Relaxed structures: K

In pure K, every K atom was replaced by Na or Rb. Each began in the structure of K, and the atoms and the lattice relaxed within its symmetry.

K (P63/mmc), relaxed in PBEsol (GPAW) (doubtful):
{"group": "P6_3/mmc", "cell": {"a": 4.569, "c": 7.652}, "sites": [["K", "2c", "1/3", "2/3", 0.25]]}
